Relaxed structures: SrPbZr2O6

Hydrostatic pressure was applied to SrPbZr2O6. The atoms and the lattice relaxed at each pressure.

SrPbZr2O6 (Pmm2), at 2.5 GPa, relaxed in PBE (VASP):
{"group": "Pmm2", "cell": {"a": 4.138, "b": 8.306, "c": 4.23}, "sites": [["O", "1c", 0.5, 0, 0.5795], ["O", "1d", 0.5, 0.5, 0.5453], ["O", "2g", 0, 0.2482, 0.5655], ["O", "2h", 0.5, 0.2689, 0.0314], ["Pb", "1a", 0, 0, 0.9184], ["Sr", "1b", 0, 0.5, 0.9711], ["Zr", "2h", 0.5, 0.2528, 0.5029]]}

SrPbZr2O6 (Pmm2), at 5 GPa, relaxed in PBE (VASP):
{"group": "Pmm2", "cell": {"a": 4.117, "b": 8.264, "c": 4.199}, "sites": [["O", "1c", 0.5, 0, 0.5801], ["O", "1d", 0.5, 0.5, 0.5426], ["O", "2g", 0, 0.248, 0.5646], ["O", "2h", 0.5, 0.2689, 0.0287], ["Pb", "1a", 0, 0, 0.9239], ["Sr", "1b", 0, 0.5, 0.9747], ["Zr", "2h", 0.5, 0.2525, 0.503]]}

SrPbZr2O6 (Pmm2), at 7.5 GPa, relaxed in PBE (VASP):
{"group": "Pmm2", "cell": {"a": 4.098, "b": 8.222, "c": 4.174}, "sites": [["O", "1c", 0.5, 0, 0.581], ["O", "1d", 0.5, 0.5, 0.5405], ["O", "2g", 0, 0.2477, 0.564], ["O", "2h", 0.5, 0.2691, 0.0265], ["Pb", "1a", 0, 0, 0.9287], ["Sr", "1b", 0, 0.5, 0.9772], ["Zr", "2h", 0.5, 0.2522, 0.5027]]}
